Computed properties of CsHf2P2 (I4/mmm)

CsHf2P2 was built from CsMn2P2 (I4/mmm) by replacing Mn by Hf.

How was it computed?
PBE: plane-wave DFT (VASP), gave the structure
PET-OMat-S: machine-learned potential, relaxed for itself

Computing times, on virtual CPUs of a shared server
Method | k-points | One run
PBE (VASP) | 9×9×9 | 91 s on 1 CPU
MS2 (VASP) | 9×9×9 | 4.6 min on 1 CPU
PET-OMat-S | n/a | under 1 s on 1 CPU
One run is the wall time to compute the 5-atom cell from scratch, at fixed geometry with those k-points, plus any analysis of its bands, orbitals and charges, which differs between methods.

The density of states is a broadened average over interpolated bands, and can be 20% or more from the value at the Fermi level itself. The formation energy's elemental references include orthorhombic P.

Where are the atoms?
Tetragonal, I4/mmm (No. 139), with a = 4.447 Å, c = 15.221 Å
P 4e (0, 0, 0.3359)
Hf 4d (0, 1/2, 1/4)
Cs 2a (0, 0, 0)

What does the calculation predict?
Property | Method and value
Formation energy (eV/atom) | PBE gives −0.743, PET-OMat-S gives −0.736
Volume per atom (Å³) | PBE gives 30.10, PET-OMat-S gives 30.65
Density of states at E_F (states/eV per atom) | PBE gives 0.48
Highest phonon at Γ (cm⁻¹) | PBE gives 319, PET-OMat-S gives 317

It has no band gap in PBE, and the states at the Fermi level are mainly Hf d.

What is known of its stability?
At 0 K, PBE finds no imaginary vibration at the zone centre, though PET-OMat-S finds almost no stiffness against one strain.